Relaxed structures: GaSb

In GaSb, every Sb atom was replaced by P or As. Each began in the structure of GaSb, and the atoms and the lattice relaxed within its symmetry.

GaP (F-43m), relaxed in r2SCAN+D4 (VASP):
{"group": "F-43m", "cell": {"a": 5.431}, "sites": [["Ga", "4a", 0, 0, 0], ["P", "4d", 0.25, 0.25, 0.75]]}

GaAs (F-43m), relaxed in r2SCAN+D4 (VASP):
{"group": "F-43m", "cell": {"a": 5.644}, "sites": [["As", "4d", 0.25, 0.25, 0.75], ["Ga", "4a", 0, 0, 0]]}
